Relaxed structures: Pt2Si3

In Pt2Si3, one Pt atom in 16 was replaced by Ni or Au. All runs used one cell of 40 atoms, in which the atoms and the lattice relaxed.

Pt2Si3 (P63/mmc), relaxed in r2SCAN+rVV10:
{"group": "P6_3/mmc", "cell": {"a": 3.9, "c": 11.988}, "sites": [["Pt", "4f", "1/3", "2/3", 0.137], ["Si", "2b", 0, 0, 0.25], ["Si", "4f", "1/3", "2/3", 0.5648]]}

Ni substituting for Pt in Pt2Si3 (P63/mmc), 1 in 16, relaxed in r2SCAN:
{"group": "P3m1", "cell": {"a": 7.786, "c": 11.97}, "sites": [["Ni", "1a", 0, 0, 0.1378], ["Pt", "1a", 0, 0, 0.3541], ["Pt", "1c", "2/3", "1/3", 0.6387], ["Pt", "1c", "2/3", "1/3", 0.8645], ["Pt", "3d", 0.0004, 0.5002, 0.1375], ["Pt", "3d", 0.1652, 0.3304, 0.8646], ["Pt", "3d", 0.1664, 0.3328, 0.6371], ["Pt", "3d", 0.5, 0.0001, 0.3636], ["Si", "1a", 0, 0, 0.5612], ["Si", "1a", 0, 0, 0.9477], ["Si", "1b", "1/3", "2/3", 0.2515], ["Si", "1b", "1/3", "2/3", 0.7495], ["Si", "1c", "2/3", "1/3", 0.0646], ["Si", "1c", "2/3", "1/3", 0.4351], ["Si", "3d", 0.0027, 0.5013, 0.9365], ["Si", "3d", 0.1599, 0.3199, 0.0695], ["Si", "3d", 0.1658, 0.3316, 0.4346], ["Si", "3d", 0.3231, 0.1615, 0.238], ["Si", "3d", 0.333, 0.1665, 0.7524], ["Si", "3d", 0.5005, 0.001, 0.5647]]}

Ni substituting for Pt in Pt2Si3 (P63/mmc), 1 in 16, relaxed in PBEsol:
{"group": "P3m1", "cell": {"a": 7.774, "c": 11.932}, "sites": [["Ni", "1a", 0, 0, 0.1381], ["Pt", "1a", 0, 0, 0.3538], ["Pt", "1c", "2/3", "1/3", 0.6387], ["Pt", "1c", "2/3", "1/3", 0.864], ["Pt", "3d", 0.0006, 0.5003, 0.1376], ["Pt", "3d", 0.165, 0.3301, 0.8641], ["Pt", "3d", 0.1664, 0.3328, 0.6373], ["Pt", "3d", 0.5002, 0.0005, 0.363], ["Si", "1a", 0, 0, 0.562], ["Si", "1a", 0, 0, 0.9467], ["Si", "1b", "1/3", "2/3", 0.2509], ["Si", "1b", "1/3", "2/3", 0.75], ["Si", "1c", "2/3", "1/3", 0.0654], ["Si", "1c", "2/3", "1/3", 0.4342], ["Si", "3d", 0.0027, 0.5014, 0.9356], ["Si", "3d", 0.1598, 0.3195, 0.0702], ["Si", "3d", 0.1658, 0.3316, 0.4334], ["Si", "3d", 0.3242, 0.1621, 0.2402], ["Si", "3d", 0.333, 0.1665, 0.752], ["Si", "3d", 0.5004, 0.0008, 0.5654]]}

Ni substituting for Pt in Pt2Si3 (P63/mmc), 1 in 16, relaxed in r2SCAN+rVV10:
{"group": "P3m1", "cell": {"a": 7.768, "c": 11.946}, "sites": [["Ni", "1a", 0, 0, 0.138], ["Pt", "1a", 0, 0, 0.354], ["Pt", "1c", "2/3", "1/3", 0.6387], ["Pt", "1c", "2/3", "1/3", 0.8643], ["Pt", "3d", 0.0005, 0.5002, 0.1376], ["Pt", "3d", 0.1652, 0.3303, 0.8645], ["Pt", "3d", 0.1664, 0.3328, 0.6372], ["Pt", "3d", 0.5001, 0.0002, 0.3633], ["Si", "1a", 0, 0, 0.5611], ["Si", "1a", 0, 0, 0.9477], ["Si", "1b", "1/3", "2/3", 0.2513], ["Si", "1b", "1/3", "2/3", 0.7497], ["Si", "1c", "2/3", "1/3", 0.0646], ["Si", "1c", "2/3", "1/3", 0.4351], ["Si", "3d", 0.0027, 0.5013, 0.9365], ["Si", "3d", 0.1599, 0.3197, 0.0695], ["Si", "3d", 0.1658, 0.3316, 0.4345], ["Si", "3d", 0.3233, 0.1617, 0.2384], ["Si", "3d", 0.333, 0.1665, 0.7522], ["Si", "3d", 0.5005, 0.0009, 0.5647]]}

Au substituting for Pt in Pt2Si3 (P63/mmc), 1 in 16, relaxed in r2SCAN:
{"group": "P3m1", "cell": {"a": 7.845, "c": 12.011}, "sites": [["Au", "1a", 0, 0, 0.1353], ["Pt", "1a", 0, 0, 0.3605], ["Pt", "1c", "2/3", "1/3", 0.6366], ["Pt", "1c", "2/3", "1/3", 0.8631], ["Pt", "3d", 0.1663, 0.3325, 0.636], ["Pt", "3d", 0.1675, 0.3351, 0.8622], ["Pt", "3d", 0.5002, 0.0003, 0.3641], ["Pt", "3d", 0.5007, 0.0014, 0.137], ["Si", "1a", 0, 0, 0.5634], ["Si", "1a", 0, 0, 0.928], ["Si", "1b", "1/3", "2/3", 0.2526], ["Si", "1b", "1/3", "2/3", 0.7486], ["Si", "1c", "2/3", "1/3", 0.0648], ["Si", "1c", "2/3", "1/3", 0.4356], ["Si", "3d", 0.0005, 0.5002, 0.5657], ["Si", "3d", 0.1663, 0.3325, 0.4346], ["Si", "3d", 0.1714, 0.3428, 0.0628], ["Si", "3d", 0.3339, 0.1669, 0.7488], ["Si", "3d", 0.3401, 0.17, 0.2587], ["Si", "3d", 0.5006, 0.0012, 0.9341]]}

Au substituting for Pt in Pt2Si3 (P63/mmc), 1 in 16, relaxed in PBEsol:
{"group": "P3m1", "cell": {"a": 7.832, "c": 11.974}, "sites": [["Au", "1a", 0, 0, 0.135], ["Pt", "1a", 0, 0, 0.3598], ["Pt", "1c", "2/3", "1/3", 0.6373], ["Pt", "1c", "2/3", "1/3", 0.863], ["Pt", "3d", 0.1662, 0.3324, 0.6365], ["Pt", "3d", 0.1676, 0.3353, 0.8619], ["Pt", "3d", 0.5001, 0.0002, 0.3639], ["Pt", "3d", 0.5008, 0.0015, 0.1377], ["Si", "1a", 0, 0, 0.5643], ["Si", "1a", 0, 0, 0.9268], ["Si", "1b", "1/3", "2/3", 0.2525], ["Si", "1b", "1/3", "2/3", 0.7483], ["Si", "1c", "2/3", "1/3", 0.0659], ["Si", "1c", "2/3", "1/3", 0.435], ["Si", "3d", 0.0004, 0.5002, 0.5666], ["Si", "3d", 0.1662, 0.3323, 0.4338], ["Si", "3d", 0.1714, 0.3427, 0.0639], ["Si", "3d", 0.3339, 0.1669, 0.7489], ["Si", "3d", 0.3399, 0.17, 0.2574], ["Si", "3d", 0.5006, 0.0011, 0.9334]]}

Au substituting for Pt in Pt2Si3 (P63/mmc), 1 in 16, relaxed in r2SCAN+rVV10:
{"group": "P3m1", "cell": {"a": 7.826, "c": 11.986}, "sites": [["Au", "1a", 0, 0, 0.1355], ["Pt", "1a", 0, 0, 0.3605], ["Pt", "1c", "2/3", "1/3", 0.6368], ["Pt", "1c", "2/3", "1/3", 0.863], ["Pt", "3d", 0.1663, 0.3325, 0.6362], ["Pt", "3d", 0.1675, 0.3351, 0.8621], ["Pt", "3d", 0.5001, 0.0002, 0.364], ["Pt", "3d", 0.5007, 0.0014, 0.1372], ["Si", "1a", 0, 0, 0.5635], ["Si", "1a", 0, 0, 0.9282], ["Si", "1b", "1/3", "2/3", 0.2524], ["Si", "1b", "1/3", "2/3", 0.7486], ["Si", "1c", "2/3", "1/3", 0.0648], ["Si", "1c", "2/3", "1/3", 0.4356], ["Si", "3d", 0.0004, 0.5002, 0.5657], ["Si", "3d", 0.1663, 0.3325, 0.4346], ["Si", "3d", 0.1713, 0.3426, 0.0629], ["Si", "3d", 0.3339, 0.1669, 0.7488], ["Si", "3d", 0.3399, 0.17, 0.2581], ["Si", "3d", 0.5006, 0.0012, 0.9341]]}
